Magnetic moments of Cs2Cr4O9 (P42/m)

The starting structure is that of Rb2V4O9 (P42/m), with V replaced by Cr, and Rb replaced by Cs.

VASP relaxed the atoms and the lattice in PBE+U, with PBE PAW potentials (O, Cr_pv, Cs_sv), a 520 eV cutoff, Gaussian smearing of 0.05 eV, U = 3.7 eV on Cr d and 4×4×2 k-points along the computed cell's own vectors. r2SCAN was run once at that geometry, with no U, from the same starting spins. Its potential for Cr has the 3p shell in the core. The spins are collinear and spin–orbit coupling is left out, so no moment has an orbital part. An atom's moment is the part within a sphere round it, so the atoms' moments needn't add up to the cell's. In a test, such moments on V to Ni lay typically 0.2 to 0.4 μB from measured ordered moments. In a test, a search of spin orders like the one below ended with antiparallel spins for three in four known antiferromagnets, and with parallel ones for seven in eight ferromagnets.

Computing times, on virtual CPUs of a shared Intel Xeon server
Method | k-points | Work | Runs | Total CPU time
PBE+U (VASP) | 4×4×2 | 1 cell of 30 atoms, relaxed | 5 | 4.4 h
r2SCAN (VASP) | 4×4×2 | 1 cell of 30 atoms, fixed geometry | 1 | 2 h
A total includes any relaxation, mostly from another method's geometry, and further runs for band edges, spin states, other properties or references, whose cells and meshes can differ.

The PBE+U formation energy is against the pure elements, each relaxed by the same method but with no U on Cr. It includes the fitted corrections of Wang et al. (2021) that the Materials Project uses: −0.687 eV for each O and −1.999 eV for each Cr. In a test on known compounds, such values lay typically 0.05 eV per atom from measured enthalpies, and over 0.18 in one case of ten. It doesn't show whether the crystal is stable against other compounds.

Property | Method and value
Net spin moment of the 30-atom cell | PBE+U gives 16.00 μB, r2SCAN gives 16.00 μB
Formation energy | PBE+U gives −1.961 eV/atom
Volume | PBE+U gives 17.52 Å³ per atom

In PBE+U the state given has parallel spins, and a gap at the computed k-points. Its spins started with sizes of 4 μB on Cr. The crystal was first relaxed from a start with parallel spins, and two other patterns of signs were then tried at that geometry. The first state is the one given. The nearest other had antiparallel spins that cancel, and lay within 1 meV per atom of Cr of it, above or below. So small a difference leaves the true order open. The relaxation kept the symmetry of the atoms and their starting spins. Any distortions of under 0.02 Å were then averaged out.

The crystal is tetragonal (P42/m). Its 30-atom cell in JSON:
{"lattice_angstrom": [[5.8771, 0.0, 0.0], [0.0, 5.8771, 0.0], [0.0, 0.0, 15.2163]], "species": ["O", "O", "O", "O", "O", "O", "O", "O", "O", "O", "O", "O", "O", "O", "O", "O", "O", "O", "Cr", "Cr", "Cr", "Cr", "Cr", "Cr", "Cr", "Cr", "Cs", "Cs", "Cs", "Cs"], "fractional": [[0.0, 0.0, 0.25], [0.0, 0.0, 0.75], [0.2405, 0.2115, 0.104], [0.7885, 0.2405, 0.604], [0.2115, 0.7595, 0.604], [0.7595, 0.7885, 0.104], [0.7595, 0.7885, 0.896], [0.2115, 0.7595, 0.396], [0.7885, 0.2405, 0.396], [0.2405, 0.2115, 0.896], [0.1791, 0.3742, 0.2836], [0.6258, 0.1791, 0.7836], [0.3742, 0.8209, 0.7836], [0.8209, 0.6258, 0.2836], [0.8209, 0.6258, 0.7164], [0.3742, 0.8209, 0.2164], [0.6258, 0.1791, 0.2164], [0.1791, 0.3742, 0.7164], [0.2896, 0.139, 0.2088], [0.861, 0.2896, 0.7088], [0.139, 0.7104, 0.7088], [0.7104, 0.861, 0.2088], [0.7104, 0.861, 0.7912], [0.139, 0.7104, 0.2912], [0.861, 0.2896, 0.2912], [0.2896, 0.139, 0.7912], [0.2621, 0.2503, 0.5], [0.7497, 0.2621, 0.0], [0.2503, 0.7379, 0.0], [0.7379, 0.7497, 0.5]]}

Spin moments in μB, in the same order of atoms:
PBE+U: −0.04 −0.04 −0.09 −0.09 −0.09 −0.09 −0.09 −0.09 −0.09 −0.09 −0.07 −0.07 −0.07 −0.07 −0.07 −0.07 −0.07 −0.07 2.13 2.13 2.13 2.13 2.13 2.13 2.13 2.13 0.00 0.00 0.00 0.00
r2SCAN: −0.01 −0.01 −0.04 −0.04 −0.04 −0.04 −0.04 −0.04 −0.04 −0.04 −0.05 −0.05 −0.05 −0.05 −0.05 −0.05 −0.05 −0.05 2.02 2.02 2.02 2.02 2.02 2.02 2.02 2.02 0.00 0.00 0.00 0.00